Relaxed structures: TaMo2

Films of TaMo2 with (100) faces were cut to different thicknesses. Each has the bulk's composition, and bare surfaces. The in-plane lattice was held at the bulk's, and all atoms relaxed.

The (100) surface of TaMo2 (Fmmm), 4.8 Å film, relaxed in PBEsol:
9
Lattice="4.543 0 0 -2.2715 6.6684 0 0 0 16.1738" pbc="T T F"
Ta 0 0 6.598
Mo 2.272 2.562 6.639
Mo 0 4.107 6.639
Ta 2.272 0 8.087
Mo 0 2.123 8.087
Mo 2.272 4.546 8.087
Mo 2.272 2.562 9.534
Mo 0 4.107 9.534
Ta 0 0 9.576

The (100) surface of TaMo2 (Fmmm), 6.3 Å film, relaxed in PBEsol:
12
Lattice="4.543 0 0 -2.2715 6.6684 0 0 0 17.7606" pbc="T T F"
Ta 0 0 6.493
Mo 2.272 2.196 6.718
Mo 0 4.473 6.718
Mo 0 2.275 7.999
Mo 2.272 4.393 7.999
Ta 2.272 0 8.1
Ta 0 0 9.661
Mo 2.272 2.275 9.762
Mo 0 4.393 9.762
Mo 0 2.196 11.043
Mo 2.272 4.473 11.043
Ta 2.272 0 11.268

The (100) surface of TaMo2 (Fmmm), 7.9 Å film, relaxed in PBEsol:
15
Lattice="4.543 0 0 -2.2715 6.6684 0 0 0 19.3475" pbc="T T F"
Ta 0 0 6.549
Mo 2.272 2.172 6.699
Mo 0 4.497 6.699
Mo 0 2.255 8.046
Mo 2.272 4.413 8.046
Ta 2.272 0 8.08
Ta 0 0 9.674
Mo 2.272 2.277 9.674
Mo 0 4.392 9.674
Ta 2.272 0 11.268
Mo 0 2.255 11.301
Mo 2.272 4.413 11.301
Mo 2.272 2.172 12.648
Mo 0 4.497 12.648
Ta 0 0 12.798

The (100) surface of TaMo2 (Fmmm), 9.5 Å film, relaxed in PBEsol:
18
Lattice="4.543 0 0 -2.2715 6.6684 0 0 0 20.9344" pbc="T T F"
Ta 0 0 6.527
Mo 2.272 2.167 6.693
Mo 0 4.501 6.693
Mo 0 2.272 8.043
Mo 2.272 4.396 8.043
Ta 2.272 0 8.096
Ta 0 0 9.623
Mo 2.272 2.263 9.694
Mo 0 4.406 9.694
Mo 0 2.263 11.24
Mo 2.272 4.406 11.24
Ta 2.272 0 11.311
Ta 0 0 12.838
Mo 2.272 2.272 12.892
Mo 0 4.396 12.892
Mo 0 2.167 14.242
Mo 2.272 4.501 14.242
Ta 2.272 0 14.408
